Relaxed structures: Ta7Pt

A uniaxial stress strained Ta7Pt along [100]. Positive strain is tensile. Indices refer to the conventional cell of the ordered crystal (I4/mmm). On the cubic axes of the simpler crystal in which Ta and Pt aren't told apart, [100] is of the type <110>. The atoms and the rest of the lattice relaxed, so that the only stress is the imposed one.

Ta7Pt (I4/mmm), relaxed in BLYP (SIESTA):
{"group": "I4/mmm", "cell": {"a": 4.685, "c": 13.354}, "sites": [["Pt", "2b", 0, 0, 0.5], ["Ta", "2a", 0, 0, 0], ["Ta", "4e", 0, 0, 0.2459], ["Ta", "8g", 0, 0.5, 0.1257]]}

Ta7Pt (I4/mmm), -0.5% uniaxial strain along [100], relaxed in r2SCAN (our DFT code):
{"group": "Immm", "cell": {"a": 4.592, "b": 4.62, "c": 13.176}, "sites": [["Pt", "2c", 0, 0, 0.5], ["Ta", "2a", 0, 0, 0], ["Ta", "4i", 0, 0, 0.2459], ["Ta", "4j", 0, 0.5, 0.1252], ["Ta", "4j", 0, 0.5, 0.3748]]}

Ta7Pt (I4/mmm), -0.5% uniaxial strain along [100], relaxed in PBEsol (our DFT code):
{"group": "Immm", "cell": {"a": 4.566, "b": 4.595, "c": 13.08}, "sites": [["Pt", "2c", 0, 0, 0.5], ["Ta", "2a", 0, 0, 0], ["Ta", "4i", 0, 0, 0.2462], ["Ta", "4j", 0, 0.5, 0.1254], ["Ta", "4j", 0, 0.5, 0.3747]]}

Ta7Pt (I4/mmm), -0.5% uniaxial strain along [100], relaxed in HSE06 (our DFT code):
{"group": "Immm", "cell": {"a": 4.588, "b": 4.616, "c": 13.205}, "sites": [["Pt", "2c", 0, 0, 0.5], ["Ta", "2a", 0, 0, 0], ["Ta", "4i", 0, 0, 0.2453], ["Ta", "4j", 0, 0.5, 0.1251], ["Ta", "4j", 0, 0.5, 0.375]]}

Ta7Pt (I4/mmm), -0.5% uniaxial strain along [100], relaxed in BLYP (SIESTA):
{"group": "Immm", "cell": {"a": 4.662, "b": 4.691, "c": 13.385}, "sites": [["Pt", "2c", 0, 0, 0.5], ["Ta", "2a", 0, 0, 0], ["Ta", "4i", 0, 0, 0.2459], ["Ta", "4j", 0, 0.5, 0.1257], ["Ta", "4j", 0, 0.5, 0.3744]]}

Ta7Pt (I4/mmm), -1% uniaxial strain along [100], relaxed in r2SCAN (our DFT code):
{"group": "Immm", "cell": {"a": 4.569, "b": 4.626, "c": 13.206}, "sites": [["Pt", "2c", 0, 0, 0.5], ["Ta", "2a", 0, 0, 0], ["Ta", "4i", 0, 0, 0.2459], ["Ta", "4j", 0, 0.5, 0.1252], ["Ta", "4j", 0, 0.5, 0.3749]]}

Ta7Pt (I4/mmm), -1% uniaxial strain along [100], relaxed in PBEsol (our DFT code):
{"group": "Immm", "cell": {"a": 4.543, "b": 4.6, "c": 13.11}, "sites": [["Pt", "2c", 0, 0, 0.5], ["Ta", "2a", 0, 0, 0], ["Ta", "4i", 0, 0, 0.2462], ["Ta", "4j", 0, 0.5, 0.1254], ["Ta", "4j", 0, 0.5, 0.3747]]}

Ta7Pt (I4/mmm), -1% uniaxial strain along [100], relaxed in HSE06 (our DFT code):
{"group": "Immm", "cell": {"a": 4.565, "b": 4.621, "c": 13.237}, "sites": [["Pt", "2c", 0, 0, 0.5], ["Ta", "2a", 0, 0, 0], ["Ta", "4i", 0, 0, 0.2453], ["Ta", "4j", 0, 0.5, 0.1251], ["Ta", "4j", 0, 0.5, 0.3751]]}

Ta7Pt (I4/mmm), -1% uniaxial strain along [100], relaxed in BLYP (SIESTA):
{"group": "Immm", "cell": {"a": 4.639, "b": 4.697, "c": 13.418}, "sites": [["Pt", "2c", 0, 0, 0.5], ["Ta", "2a", 0, 0, 0], ["Ta", "4i", 0, 0, 0.2459], ["Ta", "4j", 0, 0.5, 0.1257], ["Ta", "4j", 0, 0.5, 0.3744]]}

Ta7Pt (I4/mmm), -1.5% uniaxial strain along [100], relaxed in r2SCAN (our DFT code):
{"group": "Immm", "cell": {"a": 4.546, "b": 4.632, "c": 13.239}, "sites": [["Pt", "2c", 0, 0, 0.5], ["Ta", "2a", 0, 0, 0], ["Ta", "4i", 0, 0, 0.2459], ["Ta", "4j", 0, 0.5, 0.1252], ["Ta", "4j", 0, 0.5, 0.375]]}

Ta7Pt (I4/mmm), -1.5% uniaxial strain along [100], relaxed in PBEsol (our DFT code):
{"group": "Immm", "cell": {"a": 4.521, "b": 4.605, "c": 13.141}, "sites": [["Pt", "2c", 0, 0, 0.5], ["Ta", "2a", 0, 0, 0], ["Ta", "4i", 0, 0, 0.2462], ["Ta", "4j", 0, 0.5, 0.1254], ["Ta", "4j", 0, 0.5, 0.3748]]}

Ta7Pt (I4/mmm), -1.5% uniaxial strain along [100], relaxed in HSE06 (our DFT code):
{"group": "Immm", "cell": {"a": 4.542, "b": 4.627, "c": 13.27}, "sites": [["Pt", "2c", 0, 0, 0.5], ["Ta", "2a", 0, 0, 0], ["Ta", "4i", 0, 0, 0.2453], ["Ta", "4j", 0, 0.5, 0.125], ["Ta", "4j", 0, 0.5, 0.3753]]}

Ta7Pt (I4/mmm), -1.5% uniaxial strain along [100], relaxed in BLYP (SIESTA):
{"group": "Immm", "cell": {"a": 4.615, "b": 4.703, "c": 13.45}, "sites": [["Pt", "2c", 0, 0, 0.5], ["Ta", "2a", 0, 0, 0], ["Ta", "4i", 0, 0, 0.2459], ["Ta", "4j", 0, 0.5, 0.1257], ["Ta", "4j", 0, 0.5, 0.3745]]}

Ta7Pt (I4/mmm), -1.5% uniaxial strain along [100], other dimensions held, relaxed in r2SCAN (our DFT code):
{"group": "Immm", "cell": {"a": 4.546, "b": 4.615, "c": 13.145}, "sites": [["Pt", "2c", 0, 0, 0.5], ["Ta", "2a", 0, 0, 0], ["Ta", "4i", 0, 0, 0.246], ["Ta", "4j", 0, 0.5, 0.1253], ["Ta", "4j", 0, 0.5, 0.3749]]}

Ta7Pt (I4/mmm), -1.5% uniaxial strain along [100], other dimensions held, relaxed in PBEsol (our DFT code):
{"group": "Immm", "cell": {"a": 4.521, "b": 4.589, "c": 13.051}, "sites": [["Pt", "2c", 0, 0, 0.5], ["Ta", "2a", 0, 0, 0], ["Ta", "4i", 0, 0, 0.2463], ["Ta", "4j", 0, 0.5, 0.1254], ["Ta", "4j", 0, 0.5, 0.3747]]}

Ta7Pt (I4/mmm), -1.5% uniaxial strain along [100], other dimensions held, relaxed in HSE06 (our DFT code):
{"group": "Immm", "cell": {"a": 4.542, "b": 4.611, "c": 13.173}, "sites": [["Pt", "2c", 0, 0, 0.5], ["Ta", "2a", 0, 0, 0], ["Ta", "4i", 0, 0, 0.2455], ["Ta", "4j", 0, 0.5, 0.1251], ["Ta", "4j", 0, 0.5, 0.3751]]}

Ta7Pt (I4/mmm), -1.5% uniaxial strain along [100], other dimensions held, relaxed in BLYP (SIESTA):
{"group": "Immm", "cell": {"a": 4.615, "b": 4.686, "c": 13.353}, "sites": [["Pt", "2c", 0, 0, 0.5], ["Ta", "2a", 0, 0, 0], ["Ta", "4i", 0, 0, 0.246], ["Ta", "4j", 0, 0.5, 0.1257], ["Ta", "4j", 0, 0.5, 0.3745]]}
